Crystal record: Zr3Co2Ga6 (Pmmn)

The starting structure is that of Zr3Mn2Ga6 (Pmmn), with Mn replaced by Co.

VASP relaxed the atoms and the lattice in PBE, with PBE PAW potentials (Co, Ga_d, Zr_sv), a 520 eV cutoff, Gaussian smearing of 0.1 eV and 5×3×4 k-points along the computed cell's own vectors. The spins are collinear and spin–orbit coupling is left out, so no moment has an orbital part. An atom's moment is the part within a sphere round it, so the atoms' moments needn't add up to the cell's. In a test, such moments on V to Ni lay typically 0.2 to 0.4 μB from measured ordered moments. In a test, a search of spin orders like the one below ended with antiparallel spins for three in four known antiferromagnets, and with parallel ones for seven in eight ferromagnets.

Computing times, on virtual CPUs of a shared Intel Xeon server
Method | k-points | Work | Runs | Total CPU time
PBE (VASP) | 5×3×4 | 1 cell of 22 atoms, relaxed | 6 | 8.1 h
A total includes any relaxation, mostly from another method's geometry, and further runs for band edges, spin states, other properties or references, whose cells and meshes can differ.

The PBE formation energy is against the pure elements, each relaxed by the same method, and has no fitted corrections. In a test on known compounds, such values lay typically 0.05 eV per atom from measured enthalpies, and over 0.18 in one case of ten. It doesn't show whether the crystal is stable against other compounds.

The crystal is orthorhombic (Pmmn). Its 22-atom cell in extended XYZ format, in Å:
22
Lattice="5.3998 0 0 0 8.6537 0 0 0 7.6695" pbc="T T T"
Co 1.35 2.163 3.835
Co 1.35 6.49 3.835
Co 4.05 2.163 3.835
Co 4.05 6.49 3.835
Ga 2.7 1.596 1.876
Ga 2.7 7.058 1.876
Ga 0 2.731 5.793
Ga 0 5.923 5.793
Ga 2.7 4.327 4.817
Ga 0 0 2.853
Ga 0 4.327 3.364
Ga 2.7 0 4.305
Ga 1.402 4.327 7.312
Ga 3.998 4.327 7.312
Ga 1.298 0 0.358
Ga 4.102 0 0.358
Zr 2.7 6.762 6.489
Zr 2.7 1.892 6.489
Zr 0 6.218 1.18
Zr 0 2.435 1.18
Zr 2.7 4.327 2.11
Zr 0 0 5.559

Spin moments in μB, in the same order of atoms:
PBE: 0.76 −0.76 −0.76 0.76 0.00 0.00 0.00 0.00 0.00 0.00 0.00 0.00 0.00 0.00 0.00 0.00 0.00 0.00 0.00 0.00 0.00 0.00

Net spin moment of the 22-atom cell: PBE gives 0.00 μB
Formation energy: PBE gives −0.495 eV/atom
Volume: PBE gives 16.29 Å³ per atom

In PBE the state given has antiparallel spins that cancel, and no gap or one of under 0.1 eV. Its spins started with sizes of 2.5 μB on Co. The crystal was first relaxed from a start with parallel spins, and two other patterns of signs were then tried at that geometry. The lower lay 13 meV per atom of Co below the first state, so it was relaxed in its turn and is the one given. The first had no atom with a moment of 0.1 μB or more, with a net moment of 0.00 μB for this cell. An order that wasn't tried may lie lower. The relaxation kept the symmetry of the atoms and their starting spins. Any distortions of under 0.02 Å were then averaged out.